Relaxed structures: MgRh2PtB

One point defect at a time was put into MgRh2PtB: B vacancy; Rh-on-Mg antisite; Rh vacancy. The perfect cell has 30 atoms. Its lattice was held, and the atoms relaxed.

MgRh2PtB (P4/mmm), relaxed in r2SCAN+D3(BJ):
{"group": "P4/mmm", "cell": {"a": 4.074, "c": 4.089}, "sites": [["B", "1d", 0.5, 0.5, 0.5], ["Mg", "1a", 0, 0, 0], ["Pt", "1c", 0.5, 0.5, 0], ["Rh", "2e", 0, 0.5, 0.5]]}

A neutral B vacancy in MgRh2PtB (P4/mmm), 30-atom cell, relaxed in r2SCAN:
{"group": "C2/m", "cell": {"a": 11.598, "b": 8.187, "c": 9.178, "beta": 108.61}, "sites": [["B", "2c", 0, 0, 0.5], ["B", "4i", 0.1586, 0.5, 0.1818], ["B", "4i", 0.1762, 0, 0.1695], ["Mg", "4f", 0.25, 0.25, 0.5], ["Mg", "8j", 0.082, 0.2497, 0.833], ["Pt", "4i", 0.0768, 0.5, 0.3482], ["Pt", "4i", 0.0853, 0, 0.3331], ["Pt", "4i", 0.2472, 0.5, 0.0051], ["Rh", "2a", 0, 0, 0], ["Rh", "2b", 0, 0.5, 0], ["Rh", "4h", 0, 0.2546, 0.5], ["Rh", "4i", 0.1593, 0.5, 0.6616], ["Rh", "4i", 0.1674, 0, 0.6671], ["Rh", "8j", 0.168, 0.2504, 0.1664]]}

A neutral B vacancy in MgRh2PtB (P4/mmm), 30-atom cell, relaxed in PBEsol:
{"group": "C2/m", "cell": {"a": 11.556, "b": 8.153, "c": 9.148, "beta": 108.67}, "sites": [["B", "2c", 0, 0, 0.5], ["B", "4i", 0.1588, 0.5, 0.1815], ["B", "4i", 0.1761, 0, 0.1694], ["Mg", "4f", 0.25, 0.25, 0.5], ["Mg", "8j", 0.0823, 0.2498, 0.8329], ["Pt", "4i", 0.0768, 0.5, 0.3483], ["Pt", "4i", 0.085, 0, 0.3328], ["Pt", "4i", 0.2473, 0.5, 0.0053], ["Rh", "2a", 0, 0, 0], ["Rh", "2b", 0, 0.5, 0], ["Rh", "4h", 0, 0.2551, 0.5], ["Rh", "4i", 0.1591, 0.5, 0.6611], ["Rh", "4i", 0.1675, 0, 0.6664], ["Rh", "8j", 0.1678, 0.2503, 0.1665]]}

A neutral Rh-on-Mg antisite in MgRh2PtB (P4/mmm), 30-atom cell, relaxed in r2SCAN:
{"group": "C2/m", "cell": {"a": 11.598, "b": 8.187, "c": 9.178, "beta": 108.61}, "sites": [["B", "4e", 0.25, 0.25, 0], ["B", "8j", 0.0834, 0.2504, 0.334], ["Mg", "2b", 0, 0.5, 0], ["Mg", "4i", 0.1641, 0.5, 0.6645], ["Mg", "4i", 0.1645, 0, 0.6636], ["Pt", "4h", 0, 0.2407, 0.5], ["Pt", "8j", 0.1745, 0.2647, 0.1737], ["Rh", "2a", 0, 0, 0], ["Rh", "4f", 0.25, 0.25, 0.5], ["Rh", "4i", 0.0785, 0.5, 0.3366], ["Rh", "4i", 0.0844, 0, 0.3112], ["Rh", "4i", 0.238, 0, 0.0101], ["Rh", "8j", 0.0771, 0.2399, 0.8467]]}

A neutral Rh-on-Mg antisite in MgRh2PtB (P4/mmm), 30-atom cell, relaxed in PBEsol:
{"group": "C2/m", "cell": {"a": 11.556, "b": 8.153, "c": 9.148, "beta": 108.67}, "sites": [["B", "4e", 0.25, 0.25, 0], ["B", "8j", 0.0835, 0.2509, 0.3345], ["Mg", "2b", 0, 0.5, 0], ["Mg", "4i", 0.1641, 0.5, 0.6645], ["Mg", "4i", 0.1668, 0, 0.6653], ["Pt", "4h", 0, 0.2409, 0.5], ["Pt", "8j", 0.1714, 0.2583, 0.171], ["Rh", "2a", 0, 0, 0], ["Rh", "4f", 0.25, 0.25, 0.5], ["Rh", "4i", 0.0787, 0.5, 0.3347], ["Rh", "4i", 0.0832, 0, 0.3141], ["Rh", "4i", 0.2409, 0, 0.0078], ["Rh", "8j", 0.0782, 0.2397, 0.8445]]}

A neutral Rh vacancy in MgRh2PtB (P4/mmm), 30-atom cell, relaxed in r2SCAN:
{"group": "C2/m", "cell": {"a": 11.598, "b": 8.187, "c": 9.178, "beta": 108.61}, "sites": [["B", "2a", 0, 0, 0], ["B", "2b", 0, 0.5, 0], ["B", "4i", 0.1404, 0.5, 0.6417], ["B", "4i", 0.168, 0, 0.6643], ["Mg", "4e", 0.25, 0.25, 0], ["Mg", "8j", 0.0783, 0.2569, 0.3381], ["Pt", "4i", 0.0849, 0, 0.8324], ["Pt", "4i", 0.0912, 0.5, 0.8366], ["Pt", "4i", 0.246, 0, 0.4903], ["Rh", "2c", 0, 0, 0.5], ["Rh", "4g", 0, 0.2501, 0], ["Rh", "4i", 0.1605, 0.5, 0.1761], ["Rh", "4i", 0.1687, 0, 0.1704], ["Rh", "8j", 0.1724, 0.2531, 0.6692]]}

A neutral Rh vacancy in MgRh2PtB (P4/mmm), 30-atom cell, relaxed in PBEsol:
{"group": "C2/m", "cell": {"a": 11.556, "b": 8.153, "c": 9.148, "beta": 108.67}, "sites": [["B", "2a", 0, 0, 0], ["B", "2b", 0, 0.5, 0], ["B", "4i", 0.1389, 0.5, 0.6402], ["B", "4i", 0.168, 0, 0.6642], ["Mg", "4e", 0.25, 0.25, 0], ["Mg", "8j", 0.0782, 0.2574, 0.3381], ["Pt", "4i", 0.0845, 0, 0.8322], ["Pt", "4i", 0.0915, 0.5, 0.8371], ["Pt", "4i", 0.2456, 0, 0.49], ["Rh", "2c", 0, 0, 0.5], ["Rh", "4g", 0, 0.2501, 0], ["Rh", "4i", 0.1613, 0.5, 0.1749], ["Rh", "4i", 0.1689, 0, 0.171], ["Rh", "8j", 0.1724, 0.2531, 0.6691]]}

A neutral Rh vacancy in MgRh2PtB (P4/mmm), 30-atom cell, relaxed in r2SCAN+D3(BJ):
{"group": "C2/m", "cell": {"a": 11.545, "b": 8.149, "c": 9.138, "beta": 108.63}, "sites": [["B", "2a", 0, 0, 0], ["B", "2b", 0, 0.5, 0], ["B", "4i", 0.1367, 0.5, 0.6381], ["B", "4i", 0.1681, 0, 0.664], ["Mg", "4e", 0.25, 0.25, 0], ["Mg", "8j", 0.0783, 0.2571, 0.3382], ["Pt", "4i", 0.0849, 0, 0.8324], ["Pt", "4i", 0.091, 0.5, 0.8363], ["Pt", "4i", 0.2463, 0, 0.4903], ["Rh", "2c", 0, 0, 0.5], ["Rh", "4g", 0, 0.2501, 0], ["Rh", "4i", 0.1609, 0.5, 0.1757], ["Rh", "4i", 0.169, 0, 0.1708], ["Rh", "8j", 0.172, 0.2535, 0.6688]]}
